Relaxed structures: Y3Sc2InN6

One point defect at a time was put into Y3Sc2InN6: In-on-Sc antisite; Sc-on-Y antisite (site 1 of 2); Sc-on-Y antisite (site 2 of 2). The perfect cell has 24 atoms. Its lattice was held, and the atoms relaxed.

Y3Sc2InN6 (P2/m), relaxed in HSE06 (our DFT code):
{"group": "P2/m", "cell": {"a": 4.735, "b": 4.707, "c": 7.503, "beta": 108.39}, "sites": [["In", "1d", 0.5, 0, 0], ["N", "1a", 0, 0, 0], ["N", "1e", 0.5, 0.5, 0], ["N", "2m", 0.3257, 0, 0.6511], ["N", "2n", 0.1659, 0.5, 0.3318], ["Sc", "2m", 0.1693, 0, 0.3383], ["Y", "1b", 0, 0.5, 0], ["Y", "2n", 0.3335, 0.5, 0.6671]]}

Y3Sc2InN6 (P2/m), relaxed in PBEsol (our DFT code):
{"group": "P2/m", "cell": {"a": 4.718, "b": 4.688, "c": 7.481, "beta": 108.38}, "sites": [["In", "1d", 0.5, 0, 0], ["N", "1a", 0, 0, 0], ["N", "1e", 0.5, 0.5, 0], ["N", "2m", 0.3245, 0, 0.6492], ["N", "2n", 0.1658, 0.5, 0.3315], ["Sc", "2m", 0.1692, 0, 0.3386], ["Y", "1b", 0, 0.5, 0], ["Y", "2n", 0.3335, 0.5, 0.667]]}

Y3Sc2InN6 (P2/m), relaxed in BEEF-vdW (VASP):
{"group": "P2/m", "cell": {"a": 4.778, "b": 4.747, "c": 7.582, "beta": 108.36}, "sites": [["In", "1d", 0.5, 0, 0], ["N", "1a", 0, 0, 0], ["N", "1e", 0.5, 0.5, 0], ["N", "2m", 0.3244, 0, 0.6481], ["N", "2n", 0.1658, 0.5, 0.3317], ["Sc", "2m", 0.17, 0, 0.3395], ["Y", "1b", 0, 0.5, 0], ["Y", "2n", 0.3333, 0.5, 0.6666]]}

A neutral In-on-Sc antisite in Y3Sc2InN6 (P2/m), 24-atom cell, relaxed in HSE06 (our DFT code):
24
Lattice="4.7353 0 4.7075 -4.7353 0 4.7075 2.3677 -7.1196 0" pbc="T T T"
N 0.002 -2.362 2.255
N 2.368 -4.752 2.356
Y 0.007 -4.748 2.36
Y 2.37 -2.371 2.355
Y 0.001 -0.004 2.353
N 2.368 -0.006 2.368
N 2.359 -7.087 4.707
In 4.76 -7.09 4.707
N -2.371 -7.045 4.707
Sc -2.347 -4.745 4.707
N -0.032 -4.727 4.707
Sc 2.398 -4.723 4.707
N 4.704 -4.667 4.707
N -2.416 -2.454 4.707
N 2.407 -2.485 4.707
In 0.004 -2.377 4.707
Sc 4.739 -2.429 4.707
In -2.391 -0.001 4.707
N 2.368 -0.006 7.047
N 2.368 -4.752 7.059
Y 0.007 -4.748 7.054
Y 2.37 -2.371 7.06
Y 0.001 -0.004 7.062
N 0.002 -2.362 7.16

A neutral In-on-Sc antisite in Y3Sc2InN6 (P2/m), 24-atom cell, relaxed in PBEsol (our DFT code):
24
Lattice="4.7179 0 4.6883 -4.7179 0 4.6883 2.3589 -7.0991 0" pbc="T T T"
N 0.005 -2.353 2.233
N 2.359 -4.739 2.347
Y 2.365 -2.366 2.345
Y 0.005 -0.003 2.342
Y 0.017 -4.734 2.352
N 2.361 -0.006 2.358
N 2.344 -7.055 4.688
In 4.746 -7.072 4.688
N -2.366 -7.015 4.688
Sc -2.317 -4.731 4.688
N -0.072 -4.711 4.688
Sc 2.416 -4.713 4.688
N 4.652 -4.643 4.688
N -2.423 -2.46 4.688
N 2.402 -2.49 4.688
In 0.007 -2.368 4.688
Sc 4.724 -2.426 4.688
In -2.385 -0.002 4.688
Y 0.017 -4.734 7.024
N 2.359 -4.739 7.029
Y 2.365 -2.366 7.031
Y 0.005 -0.003 7.035
N 2.361 -0.006 7.018
N 0.005 -2.353 7.143

A neutral In-on-Sc antisite in Y3Sc2InN6 (P2/m), 24-atom cell, relaxed in r2SCAN (our DFT code):
24
Lattice="4.7491 0 4.7212 -4.7491 0 4.7212 2.3746 -7.1435 0" pbc="T T T"
N 0.003 -2.37 2.258
Y 0.011 -4.764 2.367
N 2.375 -4.768 2.364
Y 2.378 -2.38 2.362
Y 0.003 -0.003 2.359
N 2.375 -0.005 2.375
N -2.38 -7.063 4.721
N 2.363 -7.109 4.721
In 4.775 -7.117 4.721
Sc -2.342 -4.762 4.721
N -0.051 -4.742 4.721
Sc 2.418 -4.739 4.721
N 4.701 -4.679 4.721
N -2.428 -2.464 4.721
N 2.413 -2.495 4.721
In 0.004 -2.385 4.721
Sc 4.755 -2.441 4.721
In -2.398 0 4.721
Y 0.011 -4.764 7.075
N 2.375 -4.768 7.079
Y 2.378 -2.38 7.08
Y 0.003 -0.003 7.083
N 2.375 -0.005 7.067
N 0.003 -2.37 7.184

A neutral In-on-Sc antisite in Y3Sc2InN6 (P2/m), 24-atom cell, relaxed in BEEF-vdW (VASP):
24
Lattice="4.7776 0 4.7471 -4.7776 0 4.7471 2.3888 -7.1961 0" pbc="T T T"
N 0.004 -2.385 2.262
Y 0.016 -4.798 2.383
N 2.388 -4.803 2.378
Y 2.394 -2.402 2.375
Y 0.004 -0.002 2.369
N 2.39 -0.007 2.39
In 4.806 -7.171 4.747
N -2.397 -7.095 4.747
N 2.374 -7.148 4.747
Sc -2.339 -4.8 4.747
N -0.076 -4.774 4.747
Sc 2.453 -4.771 4.747
N 4.707 -4.699 4.747
N -2.462 -2.496 4.747
N 2.437 -2.531 4.747
Sc 4.787 -2.474 4.747
In 0.007 -2.398 4.747
In -2.412 -0.005 4.747
Y 0.016 -4.798 7.111
N 2.388 -4.803 7.116
Y 2.394 -2.402 7.12
Y 0.004 -0.002 7.125
N 2.39 -0.007 7.105
N 0.004 -2.385 7.232

A neutral Sc-on-Y antisite (site 1 of 2) in Y3Sc2InN6 (P2/m), 24-atom cell, relaxed in HSE06 (our DFT code):
24
Lattice="4.7353 0 4.7075 -4.7353 0 4.7075 2.3677 -7.1196 0" pbc="T T T"
Y 0.008 -4.749 2.354
N 2.371 -4.691 2.354
N 0.049 -2.362 2.354
Sc 2.368 -2.393 2.354
N 2.366 -0.084 2.354
Y 0.019 -0.018 2.354
N -2.368 -7.091 4.711
N 2.367 -7.091 4.704
Sc -2.365 -4.699 4.727
Sc 2.37 -4.699 4.688
N -0.004 -4.618 4.71
N 4.732 -4.618 4.705
N 2.367 -2.457 4.654
Sc 0 -2.415 4.708
Sc 4.736 -2.415 4.707
In -2.367 -0.041 4.718
In 2.368 -0.041 4.697
N -2.368 -2.457 4.761
Y -0.007 -4.745 7.061
N 2.363 -4.739 7.061
N -0.048 -2.37 7.061
Y 2.368 -2.375 7.061
Y -0.018 -0.012 7.061
N 2.37 -0.015 7.061

A neutral Sc-on-Y antisite (site 1 of 2) in Y3Sc2InN6 (P2/m), 24-atom cell, relaxed in PBEsol (our DFT code):
24
Lattice="4.7179 0 4.6883 -4.7179 0 4.6883 2.3589 -7.0991 0" pbc="T T T"
Y 0.009 -4.737 2.344
N 2.362 -4.678 2.344
N 0.05 -2.354 2.344
Sc 2.359 -2.393 2.344
N 2.358 -0.087 2.344
Y 0.02 -0.018 2.344
N 2.358 -2.458 4.634
N -2.36 -7.053 4.691
N 2.358 -7.053 4.685
Sc -2.355 -4.689 4.706
Sc 2.363 -4.689 4.67
N -0.006 -4.587 4.691
N 4.712 -4.587 4.686
N -2.36 -2.458 4.743
Sc 0.001 -2.415 4.689
Sc 4.719 -2.415 4.688
In -2.359 -0.045 4.698
In 2.359 -0.045 4.678
Y -0.006 -4.737 7.032
N 2.354 -4.729 7.032
N -0.048 -2.364 7.032
Y 2.359 -2.372 7.032
Y -0.019 -0.016 7.032
N 2.362 -0.015 7.032

A neutral Sc-on-Y antisite (site 1 of 2) in Y3Sc2InN6 (P2/m), 24-atom cell, relaxed in r2SCAN (our DFT code):
24
Lattice="4.7491 0 4.7212 -4.7491 0 4.7212 2.3746 -7.1435 0" pbc="T T T"
Y 0.009 -4.766 2.361
N 2.378 -4.705 2.361
N 0.05 -2.371 2.361
Sc 2.375 -2.404 2.361
N 2.373 -0.085 2.361
Y 0.02 -0.019 2.361
N -2.375 -7.106 4.725
N 2.374 -7.106 4.718
Sc -2.37 -4.715 4.741
Sc 2.379 -4.715 4.702
N -0.006 -4.627 4.724
N 4.743 -4.627 4.719
N 2.373 -2.466 4.666
Sc 0.001 -2.429 4.721
Sc 4.75 -2.429 4.721
In -2.374 -0.045 4.732
In 2.375 -0.045 4.71
N -2.376 -2.466 4.776
Y -0.007 -4.762 7.082
N 2.37 -4.755 7.082
N -0.049 -2.379 7.082
Y 2.375 -2.385 7.082
Y -0.018 -0.014 7.082
N 2.377 -0.015 7.082

A neutral Sc-on-Y antisite (site 1 of 2) in Y3Sc2InN6 (P2/m), 24-atom cell, relaxed in BEEF-vdW (VASP):
24
Lattice="4.7776 0 4.7471 -4.7776 0 4.7471 2.3888 -7.1961 0" pbc="T T T"
N 2.375 -7.152 0.005
Y 0.023 -4.799 2.374
N 2.398 -4.742 2.374
N 0.049 -2.387 2.374
Sc 2.399 -2.43 2.374
N 2.39 -0.082 2.374
N -2.384 -0.014 2.374
Y 0.025 -0.017 2.374
N 2.375 -7.152 4.743
Sc 2.456 -4.753 4.729
N -0.083 -4.643 4.748
N 4.694 -4.643 4.746
Sc 0.044 -2.451 4.74
N 2.333 -2.494 4.692
In 2.392 -0.052 4.737
Sc -2.322 -4.753 4.765
N -2.444 -2.494 4.802
Sc 4.821 -2.451 4.754
In -2.386 -0.052 4.757
Y 0.008 -4.79 7.121
N 2.387 -4.792 7.121
N -0.047 -2.395 7.121
Y 2.4 -2.407 7.121
Y -0.017 -0.015 7.121

A neutral Sc-on-Y antisite (site 2 of 2) in Y3Sc2InN6 (P2/m), 24-atom cell, relaxed in HSE06 (our DFT code):
{"group": "C2/m", "cell": {"a": 9.471, "b": 9.415, "c": 7.503, "beta": 108.39}, "sites": [["In", "4e", 0.25, 0.25, 0], ["N", "4g", 0, 0.2437, 0], ["N", "4i", 0.0802, 0, 0.3217], ["N", "4i", 0.0825, 0.5, 0.3288], ["N", "4i", 0.2436, 0, 0.9996], ["N", "8j", 0.1629, 0.2496, 0.6512], ["Sc", "2a", 0, 0, 0], ["Sc", "8j", 0.0838, 0.2481, 0.3349], ["Y", "2b", 0, 0.5, 0], ["Y", "4i", 0.166, 0, 0.6693], ["Y", "4i", 0.1683, 0.5, 0.6681]]}

A neutral Sc-on-Y antisite (site 2 of 2) in Y3Sc2InN6 (P2/m), 24-atom cell, relaxed in PBEsol (our DFT code):
{"group": "C2/m", "cell": {"a": 9.436, "b": 9.377, "c": 7.481, "beta": 108.38}, "sites": [["In", "4e", 0.25, 0.25, 0], ["N", "4g", 0, 0.2435, 0], ["N", "4i", 0.0802, 0, 0.3216], ["N", "4i", 0.0825, 0.5, 0.3288], ["N", "4i", 0.2434, 0, 0.9995], ["N", "8j", 0.1623, 0.2497, 0.649], ["Sc", "2a", 0, 0, 0], ["Sc", "8j", 0.0839, 0.2482, 0.3354], ["Y", "2b", 0, 0.5, 0], ["Y", "4i", 0.1659, 0, 0.669], ["Y", "4i", 0.1684, 0.5, 0.6683]]}

A neutral Sc-on-Y antisite (site 2 of 2) in Y3Sc2InN6 (P2/m), 24-atom cell, relaxed in r2SCAN (our DFT code):
{"group": "C2/m", "cell": {"a": 9.498, "b": 9.442, "c": 7.528, "beta": 108.39}, "sites": [["In", "4e", 0.25, 0.25, 0], ["N", "4g", 0, 0.2436, 0], ["N", "4i", 0.0803, 0, 0.3219], ["N", "4i", 0.0825, 0.5, 0.3289], ["N", "4i", 0.2435, 0, 0.9996], ["N", "8j", 0.1627, 0.2496, 0.6506], ["Sc", "2a", 0, 0, 0], ["Sc", "8j", 0.0839, 0.2481, 0.3352], ["Y", "2b", 0, 0.5, 0], ["Y", "4i", 0.1659, 0, 0.6692], ["Y", "4i", 0.1683, 0.5, 0.6681]]}

A neutral Sc-on-Y antisite (site 2 of 2) in Y3Sc2InN6 (P2/m), 24-atom cell, relaxed in BEEF-vdW (VASP):
{"group": "C2/m", "cell": {"a": 9.555, "b": 9.494, "c": 7.582, "beta": 108.36}, "sites": [["In", "4e", 0.25, 0.25, 0], ["N", "4g", 0, 0.2435, 0], ["N", "4i", 0.0804, 0, 0.3222], ["N", "4i", 0.0824, 0.5, 0.3288], ["N", "4i", 0.2435, 0, 0.9997], ["N", "8j", 0.1622, 0.2497, 0.648], ["Sc", "2a", 0, 0, 0], ["Sc", "8j", 0.0843, 0.2481, 0.3363], ["Y", "2b", 0, 0.5, 0], ["Y", "4i", 0.1658, 0, 0.6691], ["Y", "4i", 0.1682, 0.5, 0.6678]]}
